Relaxed structures: Cd2Zn3S5

In Cd2Zn3S5, one S atom in 15 (next to 4 Zn) was replaced by P, As or Sb. All runs used one cell of 30 atoms, in which the atoms and the lattice relaxed.

Cd2Zn3S5 (Cm), relaxed in r2SCAN (VASP):
{"group": "Cm", "cell": {"a": 6.805, "b": 19.901, "c": 3.922, "beta": 125.18}, "sites": [["Cd", "4b", 0.4948, 0.3042, 0.9945], ["S", "2a", 0.2364, 0, 0.7365], ["S", "4b", 0.2337, 0.4084, 0.7339], ["S", "4b", 0.2798, 0.1922, 0.7794], ["Zn", "2a", 0.4985, 0.5, 0.9985], ["Zn", "4b", 0.4993, 0.0926, 0.9997]]}

Cd2Zn3S5 (Cm), relaxed in PBEsol (VASP):
{"group": "Cm", "cell": {"a": 6.765, "b": 19.748, "c": 3.897, "beta": 125.17}, "sites": [["Cd", "4b", 0.4959, 0.3041, 0.9959], ["S", "2a", 0.2362, 0, 0.7362], ["S", "4b", 0.2338, 0.408, 0.7339], ["S", "4b", 0.2793, 0.1925, 0.7792], ["Zn", "2a", 0.4978, 0.5, 0.9978], ["Zn", "4b", 0.499, 0.0928, 0.999]]}

P substituting for S (next to 4 Zn) in Cd2Zn3S5 (Cm), 1 in 15, relaxed in r2SCAN (VASP):
30
Lattice="-3.9057 0 -5.5331 -7.8743 0 5.5772 -1.9529 9.9758 -2.7666" pbc="T T T"
Zn -7.821 8.129 -5.526
S -9.781 8.146 -4.228
S -5.872 8.129 -4.212
S -5.868 3.836 -3.971
Zn -5.869 1.847 -2.759
Cd -9.825 6.089 -2.76
Cd -5.898 6.059 -2.761
S -7.828 1.83 -1.461
S -3.919 1.847 -1.446
S -11.776 6.106 -1.155
S -7.859 6.132 -1.178
S -3.916 6.14 -1.204
Zn -11.763 0 0.044
Zn -7.881 0 0.035
Zn -3.917 0 -0.009
Cd -11.782 3.871 0.021
Cd -7.873 3.887 0.007
Cd -3.945 3.916 0.005
Zn -11.813 8.142 -0.013
Zn -7.843 8.134 0.019
S -5.873 0 1.321
S -1.961 0 1.319
S -9.818 8.163 1.324
P -9.794 0 1.351
S -5.906 3.844 1.588
S -9.823 3.869 1.611
Zn -9.86 1.834 2.754
Zn -5.89 1.841 2.785
Cd -9.829 6.105 2.787
S -7.865 1.813 4.091

P substituting for S (next to 4 Zn) in Cd2Zn3S5 (Cm), 1 in 15, relaxed in PBEsol (VASP):
30
Lattice="-3.8878 0 -5.5304 -7.7992 0 5.5471 -1.9439 9.8751 -2.7652" pbc="T T T"
Zn -7.772 8.047 -5.536
S -5.841 8.044 -4.218
S -9.721 8.058 -4.244
S -5.831 3.804 -3.981
Zn -5.829 1.828 -2.77
Cd -9.75 6.024 -2.775
Cd -5.848 6 -2.767
S -7.777 1.817 -1.479
S -3.897 1.831 -1.453
S -11.681 6.048 -1.181
S -7.8 6.065 -1.204
S -3.887 6.072 -1.216
Zn -11.656 0 0.011
Zn -7.824 0 0.007
Zn -3.895 0 -0.015
Cd -11.674 3.84 0.005
Cd -7.806 3.851 -0.01
Cd -3.905 3.875 -0.001
Zn -7.791 8.048 0.001
Zn -11.702 8.067 -0.025
P -9.731 0 1.318
S -5.838 0 1.306
S -1.948 0 1.306
S -9.743 8.061 1.302
S -9.738 3.827 1.584
S -5.856 3.81 1.561
Zn -9.758 1.808 2.74
Zn -5.847 1.827 2.766
Cd -9.73 6.035 2.77
S -7.8 1.814 4.067

As substituting for S (next to 4 Zn) in Cd2Zn3S5 (Cm), 1 in 15, relaxed in r2SCAN (VASP):
30
Lattice="-3.9193 0 -5.549 -7.9079 0 5.5979 -1.9596 9.9899 -2.7745" pbc="T T T"
Zn -3.963 8.083 -5.57
Zn -7.846 8.131 -5.546
S -9.808 8.145 -4.252
S -5.904 8.132 -4.213
S -5.89 3.846 -3.986
Zn -5.886 1.859 -2.772
Zn -2.003 1.907 -2.796
Cd -9.862 6.1 -2.759
Cd -5.928 6.062 -2.754
S -7.849 1.845 -1.477
S -3.944 1.858 -1.439
S -11.822 6.09 -1.161
S -7.893 6.137 -1.175
S -3.93 6.144 -1.212
Zn -7.841 0 -0.008
Zn -3.932 0 -0.007
Zn -0.055 0 -0.034
Cd -11.829 3.865 0.035
Cd -7.902 3.889 0.016
Cd -3.968 3.928 0.02
Zn -7.869 8.142 0.019
S -5.879 0 1.331
S -1.983 0 1.329
S -9.856 8.17 1.326
As -9.825 0 1.353
S -9.862 3.9 1.614
S -5.934 3.852 1.599
Zn -5.91 1.848 2.794
Cd -9.869 6.125 2.809
S -7.896 1.819 4.101

As substituting for S (next to 4 Zn) in Cd2Zn3S5 (Cm), 1 in 15, relaxed in PBEsol (VASP):
30
Lattice="-3.8922 0 -5.5205 -7.8542 0 5.5698 -1.9461 9.9109 -2.7603" pbc="T T T"
Zn -3.939 8.018 -5.532
Zn -7.795 8.06 -5.519
S -9.743 8.074 -4.23
S -5.866 8.061 -4.188
S -5.842 3.822 -3.973
Zn -5.848 1.851 -2.759
Zn -1.993 1.893 -2.772
Cd -5.883 6.01 -2.735
Cd -9.791 6.05 -2.741
S -7.797 1.837 -1.47
S -3.92 1.85 -1.428
S -11.736 6.039 -1.158
S -7.837 6.084 -1.173
S -3.896 6.089 -1.213
Zn -7.789 0 -0.016
Zn -3.911 0 -0.007
Zn -0.06 0 -0.032
Cd -11.739 3.837 0.035
Cd -7.845 3.861 0.019
Cd -3.937 3.9 0.026
Zn -7.821 8.077 0.019
As -9.759 0 1.346
S -5.845 0 1.323
S -1.973 0 1.324
S -9.79 8.101 1.322
S -5.891 3.827 1.587
S -9.79 3.872 1.602
Zn -5.875 1.834 2.779
Cd -9.793 6.074 2.796
S -7.844 1.81 4.082

Sb substituting for S (next to 4 Zn) in Cd2Zn3S5 (Cm), 1 in 15, spin-polarized, relaxed in r2SCAN (VASP):
30
Lattice="-3.9416 0 -5.59 -7.9804 0 5.6586 -1.9708 9.9918 -2.795" pbc="T T T"
Zn -7.894 8.1 -5.603
Zn -4.02 7.97 -5.513
S -9.853 8.122 -4.309
S -5.974 8.108 -4.213
S -5.918 3.864 -4.033
Zn -5.924 1.892 -2.808
Zn -2.049 2.022 -2.718
Cd -5.986 6.046 -2.73
Cd -9.932 6.12 -2.748
S -7.882 1.87 -1.514
S -4.003 1.884 -1.418
S -11.908 6.058 -1.158
S -7.961 6.126 -1.161
S -3.947 6.128 -1.238
Zn -7.794 0 -0.08
Zn -0.188 0 -0.1
Zn -3.962 0 -0.003
Cd -7.962 3.872 0.047
Zn -7.915 8.143 0.019
Cd -11.909 3.849 0.067
Cd -4.015 3.946 0.065
S -5.893 0 1.348
S -2.028 0 1.345
S -9.935 8.163 1.339
Sb -9.897 0 1.357
S -9.937 3.934 1.637
S -5.99 3.866 1.634
Zn -5.944 1.849 2.814
Cd -9.938 6.142 2.862
S -7.964 1.829 4.134

Sb substituting for S (next to 4 Zn) in Cd2Zn3S5 (Cm), 1 in 15, spin-polarized, relaxed in PBEsol (VASP):
30
Lattice="-3.9172 0 -5.5543 -7.9226 0 5.6165 -1.9586 9.9263 -2.7772" pbc="T T T"
Zn -7.84 8.05 -5.57
Zn -3.989 7.911 -5.483
S -9.792 8.064 -4.284
S -5.934 8.053 -4.186
S -5.878 3.842 -4.01
Zn -5.881 1.877 -2.793
Zn -2.03 2.015 -2.706
Cd -5.943 6.006 -2.715
Cd -9.863 6.075 -2.736
S -7.834 1.863 -1.507
S -3.975 1.874 -1.409
S -11.823 6.009 -1.161
S -7.906 6.083 -1.163
S -3.92 6.084 -1.233
Zn -7.732 0 -0.093
Zn -0.186 0 -0.094
Zn -3.941 0 -0.002
Cd -7.904 3.851 0.042
Zn -7.874 8.086 0.02
Cd -11.824 3.825 0.064
Cd -3.984 3.92 0.062
Sb -9.826 0 1.347
S -5.861 0 1.339
S -2.016 0 1.338
S -9.868 8.104 1.33
S -5.948 3.844 1.615
S -9.864 3.917 1.616
Zn -5.915 1.84 2.798
Cd -9.866 6.102 2.841
S -7.909 1.822 4.107
